Relaxed structures: GeSi9C2

In GeSi9C2, one Si atom in 18 (site 3 of 9) was replaced by P or Ga. All runs used one cell of 24 atoms, in which the atoms and the lattice relaxed.

P substituting for Si (site 3 of 9) in GeSi9C2 (Pm), 1 in 18, relaxed in PBEsol (VASP):
24
Lattice="-0.0447 7.3201 0.0573 -6.1861 -3.6221 -0.0335 -0.0156 3.7283 8.7513" pbc="T T T"
Si -2.023 3.733 0.95
Si -2.024 0.035 1.039
Si -5.126 1.811 1.6
Si -5.215 -1.853 1.713
Si -2.895 1.909 2.037
Si -3 5.503 2.078
Si -0.179 3.659 2.329
Si -0.165 7.182 2.423
Si -2.779 1.898 4.355
Si -2.902 5.491 4.412
Si -0.376 3.774 4.659
P -0.399 7.095 4.705
Ge -4.143 0.075 4.989
Ge -4.228 3.608 5.072
C -1.283 2.312 5.337
C -1.15 5.459 5.276
Si -1.225 5.55 7.213
Si -1.261 9.311 7.216
Si -3.926 3.725 7.421
Si -3.905 7.423 7.378
C -2.023 7.443 7.793
C -2.04 3.77 7.877
Si -5.192 5.598 8.032
Si -5.185 1.881 8.116

Ga substituting for Si (site 3 of 9) in GeSi9C2 (Pm), 1 in 18, relaxed in PBEsol (VASP) (doubtful):
24
Lattice="0 7.0216 0 -6.3365 -3.5108 0.0234 -0.0327 3.5108 8.8439" pbc="T T T"
Si -2.043 0 1.001
Si -2.038 3.511 0.986
Si -5.257 -1.758 1.648
Si -5.257 1.758 1.648
Si -3.02 1.759 2.119
Si -3.02 5.262 2.119
Si -0.193 7.022 2.341
Si -0.185 3.511 2.369
Si -2.871 1.8 4.458
Si -2.871 5.221 4.458
Si -0.389 3.511 4.731
Ga -0.405 7.022 4.711
Ge -4.291 0 5.128
Ge -4.341 3.511 5.133
C -1.213 1.856 5.373
C -1.213 5.165 5.373
Si -1.249 5.242 7.261
Si -1.249 8.801 7.261
Si -3.947 3.511 7.436
Si -3.961 7.022 7.456
C -2.081 3.511 7.945
C -2.07 7.022 7.906
Si -5.312 1.767 8.172
Si -5.312 5.254 8.172
